Relaxed structures: CuSb

Hydrostatic pressure was applied to CuSb. The atoms and the lattice relaxed at each pressure.

CuSb (P21/m), relaxed in r2SCAN (VASP):
{"group": "P2_1/m", "cell": {"a": 3.853, "b": 3.961, "c": 5.262, "beta": 111.45}, "sites": [["Cu", "2e", 0.0843, 0.75, 0.1628], ["Sb", "2e", 0.3613, 0.75, 0.7204]]}

CuSb (P21/m), at 2 GPa, relaxed in r2SCAN (VASP):
{"group": "P2_1/m", "cell": {"a": 3.823, "b": 3.925, "c": 5.232, "beta": 111.28}, "sites": [["Cu", "2e", 0.0824, 0.75, 0.1634], ["Sb", "2e", 0.3613, 0.75, 0.7195]]}

CuSb (P21/m), at 2 GPa, relaxed in PBEsol (VASP):
{"group": "P2_1/m", "cell": {"a": 3.79, "b": 3.877, "c": 5.22, "beta": 111.29}, "sites": [["Cu", "2e", 0.0818, 0.25, 0.1627], ["Sb", "2e", 0.3561, 0.25, 0.7169]]}

CuSb (P21/m), at 4 GPa, relaxed in r2SCAN (VASP):
{"group": "P2_1/m", "cell": {"a": 3.797, "b": 3.894, "c": 5.207, "beta": 111.22}, "sites": [["Cu", "2e", 0.0827, 0.75, 0.1642], ["Sb", "2e", 0.3611, 0.75, 0.7189]]}

CuSb (P21/m), at 4 GPa, relaxed in PBEsol (VASP):
{"group": "P2_1/m", "cell": {"a": 3.767, "b": 3.847, "c": 5.195, "beta": 111.19}, "sites": [["Cu", "2e", 0.0812, 0.75, 0.1635], ["Sb", "2e", 0.3605, 0.75, 0.7166]]}

CuSb (P21/m), at 8 GPa, relaxed in r2SCAN (VASP):
{"group": "P2_1/m", "cell": {"a": 3.754, "b": 3.837, "c": 5.166, "beta": 111.09}, "sites": [["Cu", "2e", 0.0826, 0.75, 0.1652], ["Sb", "2e", 0.3606, 0.75, 0.7177]]}

CuSb (P21/m), at 8 GPa, relaxed in PBEsol (VASP):
{"group": "P2_1/m", "cell": {"a": 3.725, "b": 3.797, "c": 5.153, "beta": 111.06}, "sites": [["Cu", "2e", 0.0811, 0.75, 0.1643], ["Sb", "2e", 0.3601, 0.75, 0.7157]]}
